Relaxed structures: Ag2InGaS4

A uniaxial stress strained Ag2InGaS4 along [001]. Positive strain is tensile. The atoms and the rest of the lattice relaxed, so that the only stress is the imposed one.

Ag2InGaS4 (I-4), relaxed in PBE (VASP):
{"group": "I-4", "cell": {"a": 5.845, "c": 11.07}, "sites": [["Ag", "2a", 0, 0, 0], ["Ag", "2d", 0, 0.5, 0.75], ["Ga", "2c", 0, 0.5, 0.25], ["In", "2b", 0, 0, 0.5], ["S", "8g", 0.2273, 0.265, 0.3685]]}

Ag2InGaS4 (I-4), -0.8% uniaxial strain along [001], relaxed in PBE (VASP):
{"group": "I-4", "cell": {"a": 5.864, "c": 10.981}, "sites": [["Ag", "2a", 0, 0, 0], ["Ag", "2d", 0, 0.5, 0.75], ["Ga", "2c", 0, 0.5, 0.25], ["In", "2b", 0, 0, 0.5], ["S", "8g", 0.2272, 0.265, 0.3685]]}

Ag2InGaS4 (I-4), -1.6% uniaxial strain along [001], relaxed in PBE (VASP):
{"group": "I-4", "cell": {"a": 5.883, "c": 10.892}, "sites": [["Ag", "2a", 0, 0, 0], ["Ag", "2d", 0, 0.5, 0.75], ["Ga", "2c", 0, 0.5, 0.25], ["In", "2b", 0, 0, 0.5], ["S", "8g", 0.2271, 0.2651, 0.3685]]}

Ag2InGaS4 (I-4), -2.4% uniaxial strain along [001], relaxed in PBE (VASP):
{"group": "I-4", "cell": {"a": 5.902, "c": 10.804}, "sites": [["Ag", "2a", 0, 0, 0], ["Ag", "2d", 0, 0.5, 0.75], ["Ga", "2c", 0, 0.5, 0.25], ["In", "2b", 0, 0, 0.5], ["S", "8g", 0.2269, 0.2651, 0.3685]]}

Ag2InGaS4 (I-4), -2.4% uniaxial strain along [001], other dimensions held, relaxed in PBE (VASP):
{"group": "I-4", "cell": {"a": 5.845, "c": 10.804}, "sites": [["Ag", "2a", 0, 0, 0], ["Ag", "2d", 0, 0.5, 0.75], ["Ga", "2c", 0, 0.5, 0.25], ["In", "2b", 0, 0, 0.5], ["S", "8g", 0.2282, 0.2651, 0.3685]]}
